Computed properties of RhNiCuAl3 (P4mm)

This crystal was modelled from PtNiCuAl3 (P4mm; itself made from NiAl by substitution) by replacing Pt by Rh.

The geometry is from PBEsol (VASP, 500 eV cutoff) under symmetry constraints. Values from the machine-learned potential PET-OMat-S follow a separate relaxation.

Computing times, on virtual CPUs of a shared Intel Xeon server
Method | k-points | One run
PBEsol (VASP) | 13×13×5 | not given
r2SCAN (GPAW) | 13×13×5 | 9.4 min on 2 CPUs
PET-OMat-S | n/a | under 1 s on 1 CPU
One run is the wall time to compute the 6-atom cell from scratch, at fixed geometry with those k-points, plus any analysis of its bands, orbitals and charges, which differs between methods.

The properties listed below are for a state with no moment on Ni. The density of states is a broadened average over interpolated bands, and can be 20% or more from the value at the Fermi level itself.

data_RhNiCuAl3
_symmetry_space_group_name_H-M 'P4mm'
_symmetry_Int_Tables_number 99
_cell_length_a 2.942
_cell_length_b 2.942
_cell_length_c 8.74
_cell_angle_alpha 90
_cell_angle_beta 90
_cell_angle_gamma 90
loop_
_atom_site_label
_atom_site_fract_x
_atom_site_fract_y
_atom_site_fract_z
Al1 0.5 0.5 0.8242
Al2 0.5 0.5 0.5083
Al3 0.5 0.5 0.1671
Ni1 0 0 0.6652
Cu1 0 0 0.3375
Rh1 0 0 0.9977

Method | Formation energy (eV/atom) | Volume per atom (Å³) | Bulk modulus (GPa) | Density of states at E_F (states/eV per atom)
PBEsol | −0.664 | 12.61 | n/a | 0.31
PET-OMat-S | −0.647 | 12.96 | 150 | n/a

It has no band gap in PBEsol, and the states at the Fermi level are mainly Rh d and Ni d.

At 0 K, PET-OMat-S finds no imaginary vibration in a supercell of 24 atoms.